Relaxed structures: ZrTa2Al4

Films of ZrTa2Al4 with (101) faces were cut to different thicknesses. Each has the bulk's composition, and bare surfaces. Indices refer to the conventional cell of the ordered crystal (I4/mmm). The in-plane lattice was held at the bulk's, and all atoms relaxed.

ZrTa2Al4 (I4/mmm), relaxed in r2SCAN+SOC:
{"group": "I4/mmm", "cell": {"a": 6.715, "c": 5.404}, "sites": [["Al", "8h", 0.1951, 0.1951, 0.5], ["Ta", "4d", 0, 0.5, 0.25], ["Zr", "2a", 0, 0, 0]]}

The (101) surface of ZrTa2Al4 (I4/mmm), 4.2 Å film, relaxed in r2SCAN:
7
Lattice="5.4651 0.0007 0 -1.3339 5.2998 0 0 0 15.5516" pbc="T T F"
Al 0.144 1.562 6.574
Al 2.651 4.779 6.574
Ta -0.075 4.319 6.706
Zr 2.796 2.081 7.776
Ta -1.131 5.142 8.845
Al -0.017 2.599 8.977
Al 1.607 4.682 8.977

The (101) surface of ZrTa2Al4 (I4/mmm), 4.2 Å film, relaxed in PBEsol:
7
Lattice="5.4434 -0.0002 0 -1.3295 5.2786 0 0 0 15.5516" pbc="T T F"
Al 0.154 1.563 6.573
Al 2.636 4.748 6.573
Ta -0.077 4.302 6.719
Zr 2.785 2.072 7.776
Ta -1.126 5.12 8.833
Al -0.027 2.581 8.978
Al 1.604 4.675 8.978

The (101) surface of ZrTa2Al4 (I4/mmm), 4.2 Å film, relaxed in r2SCAN+SOC:
7
Lattice="5.4634 -0.0012 0 -1.3353 5.2977 0 0 0 15.5516" pbc="T T F"
Al 0.145 1.56 6.575
Al 2.651 4.775 6.575
Ta -0.074 4.315 6.705
Zr 2.795 2.079 7.776
Ta -1.135 5.142 8.847
Al -0.019 2.599 8.977
Al 1.603 4.68 8.977

The (101) surface of ZrTa2Al4 (I4/mmm), 8.4 Å film, relaxed in r2SCAN:
14
Lattice="5.4651 0.0007 0 -1.3339 5.2998 0 0 0 19.7446" pbc="T T F"
Al 0.136 1.58 6.545
Al 2.633 4.782 6.545
Ta -0.021 4.277 6.719
Zr 2.781 2.093 7.731
Ta -1.262 5.244 8.824
Al -0.163 2.718 9.027
Al 1.456 4.795 9.027
Al 1.468 1.447 10.718
Al 3.087 3.524 10.718
Ta 4.186 0.998 10.921
Zr 0.143 4.149 12.013
Ta 2.945 1.965 13.025
Al 0.291 1.459 13.199
Al 2.787 4.662 13.199

The (101) surface of ZrTa2Al4 (I4/mmm), 8.4 Å film, relaxed in PBEsol:
14
Lattice="5.4434 -0.0002 0 -1.3295 5.2786 0 0 0 19.7446" pbc="T T F"
Al 0.137 1.586 6.555
Al 2.61 4.758 6.555
Ta -0.042 4.275 6.751
Zr 2.764 2.088 7.758
Ta -1.263 5.227 8.835
Al -0.169 2.713 9.033
Al 1.442 4.779 9.033
Al 1.469 1.437 10.712
Al 3.08 3.503 10.712
Ta 4.174 0.989 10.91
Zr 0.147 4.128 11.986
Ta 2.953 1.941 12.994
Al 0.301 1.458 13.189
Al 2.774 4.63 13.189

The (101) surface of ZrTa2Al4 (I4/mmm), 8.4 Å film, relaxed in r2SCAN+SOC:
14
Lattice="5.4634 -0.0012 0 -1.3353 5.2977 0 0 0 19.7446" pbc="T T F"
Al 0.142 1.573 6.542
Al 2.638 4.774 6.542
Ta -0.016 4.27 6.714
Zr 2.784 2.087 7.732
Ta -1.261 5.24 8.824
Al -0.161 2.714 9.025
Al 1.457 4.79 9.025
Al 1.464 1.447 10.719
Al 3.082 3.523 10.719
Ta 4.181 0.998 10.921
Zr 0.136 4.151 12.013
Ta 2.937 1.968 13.03
Al 0.283 1.463 13.202
Al 2.778 4.665 13.202

The (101) surface of ZrTa2Al4 (I4/mmm), 12.6 Å film, relaxed in r2SCAN:
21
Lattice="5.4651 0.0007 0 -1.3339 5.2998 0 0 0 23.9375" pbc="T T F"
Al 0.147 1.562 6.52
Al 2.652 4.777 6.52
Ta -0.014 4.271 6.692
Zr 2.789 2.086 7.725
Ta -1.249 5.234 8.818
Al -0.15 2.709 9.006
Al 1.468 4.784 9.006
Al 1.46 1.463 10.685
Al 3.069 3.527 10.685
Ta 4.204 0.983 10.924
Zr 0.127 4.161 11.969
Ta 2.85 2.039 13.014
Al 0.129 1.559 13.252
Al 2.651 4.795 13.252
Al 1.738 0.313 14.931
Al 4.252 3.538 14.931
Ta 1.504 3.088 15.119
Zr 4.265 0.936 16.213
Ta 0.269 4.051 17.245
Al 1.442 1.46 17.418
Al 3.068 3.546 17.418

The (101) surface of ZrTa2Al4 (I4/mmm), 12.6 Å film, relaxed in PBEsol:
21
Lattice="5.4434 -0.0002 0 -1.3295 5.2786 0 0 0 23.9375" pbc="T T F"
Al 0.162 1.559 6.532
Al 2.642 4.741 6.532
Ta -0.021 4.259 6.73
Zr 2.784 2.073 7.748
Ta -1.245 5.213 8.831
Al -0.154 2.698 9.018
Al 1.461 4.769 9.018
Al 1.454 1.452 10.698
Al 3.061 3.514 10.698
Ta 4.185 0.981 10.92
Zr 0.126 4.144 11.969
Ta 2.84 2.029 13.017
Al 0.128 1.558 13.239
Al 2.634 4.774 13.239
Al 1.735 0.312 14.919
Al 4.235 3.519 14.919
Ta 1.497 3.076 15.107
Zr 4.242 0.936 16.189
Ta 0.273 4.029 17.207
Al 1.42 1.451 17.406
Al 3.054 3.547 17.406

The (101) surface of ZrTa2Al4 (I4/mmm), 12.6 Å film, relaxed in r2SCAN+SOC:
21
Lattice="5.4634 -0.0012 0 -1.3353 5.2977 0 0 0 23.9375" pbc="T T F"
Al 0.151 1.557 6.519
Al 2.655 4.77 6.519
Ta -0.009 4.264 6.689
Zr 2.791 2.082 7.725
Ta -1.247 5.229 8.819
Al -0.148 2.704 9.005
Al 1.469 4.78 9.005
Al 1.46 1.46 10.685
Al 3.069 3.524 10.685
Ta 4.203 0.981 10.924
Zr 0.126 4.159 11.969
Ta 2.848 2.037 13.013
Al 0.127 1.56 13.253
Al 2.646 4.793 13.253
Al 1.735 0.316 14.932
Al 4.246 3.537 14.932
Ta 1.499 3.089 15.119
Zr 4.26 0.937 16.212
Ta 0.261 4.054 17.248
Al 1.436 1.463 17.418
Al 3.06 3.547 17.418
